Ti2TaAlC2 (P-3m1)

The starting structure is that of Ti3AlC2 (P6_3/mmc), with 1/3 of the Ti replaced by Ta in one ordered arrangement.

How was it computed?
We optimised the atoms and lattice with plane-wave r2SCAN in our DFT code, keeping the symmetry. For comparison we relaxed it with PBEsol (our DFT code), the machine-learned potential PET-OMat-S and the hybrid HSE06 (our DFT code).

Computing times, on virtual CPUs of a shared AMD EPYC server
Method | k-points | One run
r2SCAN (our DFT code) | 12×12×2 | 36 s on 1 CPU
r2SCAN (VASP) | 12×12×2 | not given
PBEsol (our DFT code) | 12×12×2 | 25 s on 1 CPU
SCAN (VASP) | 12×12×2 | not given
HSE06 (our DFT code) | 11×11×2 | 36 s on 6 CPUs
HSEsol (our DFT code) | 11×11×2 | 37 s on 6 CPUs
PET-OMat-S | n/a | under 1 s on 1 CPU
One run is the wall time to compute the 12-atom cell from scratch, at fixed geometry with those k-points, plus any analysis of its bands, orbitals and charges, which differs between methods.

The formation energy's elemental references include diamond-cubic C. HSE06 tends to make a metal's bands too wide and its moments too large, so a GGA is often nearer to measurement. The density of states is a broadened average over interpolated bands, and can be 20% or more from the value at the Fermi level itself.

What does the calculation predict?
Property | r2SCAN | PBEsol | PET-OMat-S | HSE06
Formation energy (eV/atom) | −0.867 | −0.795 | −0.760 | −0.880
Bulk modulus (GPa) | n/a | 187 | 169 | 195
Density of states within 0.4 eV of E_F (states/eV per atom) | 0.33 | 0.34 | n/a | 0.27
Shear modulus (GPa) | n/a | 141 | 124 | 154

What is known of its stability?
At 0 K, PBEsol finds no imaginary vibration at the zone centre.

Where are the atoms?
The crystal is trigonal, P-3m1 (No. 164), with a = 3.077 Å, c = 18.736 Å. Its sites are C 2d (2/3, 1/3, 0.4312), 2d (2/3, 1/3, 0.0684); Al 2c (0, 0, 0.2524); Ti 2d (1/3, 2/3, 0.3737), 1b (0, 0, 1/2), 1a (0, 0, 0); Ta 2d (1/3, 2/3, 0.1322).